Relaxed structures: HfSH2

In HfSH2, every S atom was replaced by Se or Te. Each began in the structure of HfSH2, and the atoms and the lattice relaxed within its symmetry.

HfSH2 (R3m), relaxed in PBEsol (Quantum ESPRESSO):
{"group": "R3m", "cell": {"a": 3.399, "c": 12.87}, "sites": [["H", "3a", 0, 0, 0.3063], ["H", "3a", 0, 0, 0.6051], ["Hf", "3a", 0, 0, 0.0006], ["S", "3a", 0, 0, 0.7968]]}

HfSH2 (R3m), relaxed in TM (VASP):
{"group": "R3m", "cell": {"a": 3.392, "c": 12.925}, "sites": [["H", "3a", 0, 0, 0.3937], ["H", "3a", 0, 0, 0.6937], ["Hf", "3a", 0, 0, 0.0001], ["S", "3a", 0, 0, 0.2038]]}

HfSH2 (R3m), relaxed in HSE12s (VASP):
{"group": "R3m", "cell": {"a": 3.391, "c": 12.869}, "sites": [["H", "3a", 0, 0, 0.3082], ["H", "3a", 0, 0, 0.6056], ["Hf", "3a", 0, 0, 0.9998], ["S", "3a", 0, 0, 0.7952]]}

HfSH2 (R3m), relaxed in HSE06 (VASP):
{"group": "R3m", "cell": {"a": 3.4, "c": 12.904}, "sites": [["H", "3a", 0, 0, 0.308], ["H", "3a", 0, 0, 0.6056], ["Hf", "3a", 0, 0, 0.9998], ["S", "3a", 0, 0, 0.7953]]}

HfSeH2 (R3m), relaxed in TM (VASP):
{"group": "R3m", "cell": {"a": 3.446, "c": 13.645}, "sites": [["H", "3a", 0, 0, 0.308], ["H", "3a", 0, 0, 0.6083], ["Hf", "3a", 0, 0, 0.9972], ["Se", "3a", 0, 0, 0.7953]]}

HfSeH2 (R3m), relaxed in HSE12s (VASP):
{"group": "R3m", "cell": {"a": 3.447, "c": 13.592}, "sites": [["H", "3a", 0, 0, 0.3092], ["H", "3a", 0, 0, 0.6081], ["Hf", "3a", 0, 0, 0.9971], ["Se", "3a", 0, 0, 0.7944]]}

HfSeH2 (R3m), relaxed in HSE06 (VASP):
{"group": "R3m", "cell": {"a": 3.456, "c": 13.637}, "sites": [["H", "3a", 0, 0, 0.3919], ["H", "3a", 0, 0, 0.6909], ["Hf", "3a", 0, 0, 0.0028], ["Se", "3a", 0, 0, 0.2055]]}

HfTeH2 (R3m), relaxed in TM (VASP):
{"group": "R3m", "cell": {"a": 3.541, "c": 14.797}, "sites": [["H", "3a", 0, 0, 0.3094], ["H", "3a", 0, 0, 0.6121], ["Hf", "3a", 0, 0, 0.9931], ["Te", "3a", 0, 0, 0.7942]]}

HfTeH2 (R3m), relaxed in HSE12s (VASP):
{"group": "R3m", "cell": {"a": 3.551, "c": 14.784}, "sites": [["H", "3a", 0, 0, 0.3883], ["H", "3a", 0, 0, 0.689], ["Hf", "3a", 0, 0, 0.0069], ["Te", "3a", 0, 0, 0.207]]}

HfTeH2 (R3m), relaxed in HSE06 (VASP):
{"group": "R3m", "cell": {"a": 3.559, "c": 14.817}, "sites": [["H", "3a", 0, 0, 0.3109], ["H", "3a", 0, 0, 0.6116], ["Hf", "3a", 0, 0, 0.9932], ["Te", "3a", 0, 0, 0.7931]]}

HfSeH2 (R3m), held on the lattice of HfSH2, relaxed in PBEsol (Quantum ESPRESSO):
{"group": "R3m", "cell": {"a": 3.399, "c": 12.87}, "sites": [["H", "3a", 0, 0, 0.3947], ["H", "3a", 0, 0, 0.6946], ["Hf", "3a", 0, 0, 0.0011], ["Se", "3a", 0, 0, 0.2008]]}

HfSeH2 (R3m), held on the lattice of HfSH2, relaxed in TM (VASP):
{"group": "R3m", "cell": {"a": 3.392, "c": 12.924}, "sites": [["H", "3a", 0, 0, 0.3937], ["H", "3a", 0, 0, 0.6944], ["Hf", "3a", 0, 0, 0.0017], ["Se", "3a", 0, 0, 0.2014]]}

HfSeH2 (R3m), held on the lattice of HfSH2, relaxed in HSE12s (VASP):
{"group": "R3m", "cell": {"a": 3.391, "c": 12.869}, "sites": [["H", "3a", 0, 0, 0.3942], ["H", "3a", 0, 0, 0.6929], ["Hf", "3a", 0, 0, 0.0019], ["Se", "3a", 0, 0, 0.2022]]}

HfSeH2 (R3m), held on the lattice of HfSH2, relaxed in HSE06 (VASP):
{"group": "R3m", "cell": {"a": 3.399, "c": 12.904}, "sites": [["H", "3a", 0, 0, 0.3942], ["H", "3a", 0, 0, 0.6931], ["Hf", "3a", 0, 0, 0.0018], ["Se", "3a", 0, 0, 0.2021]]}
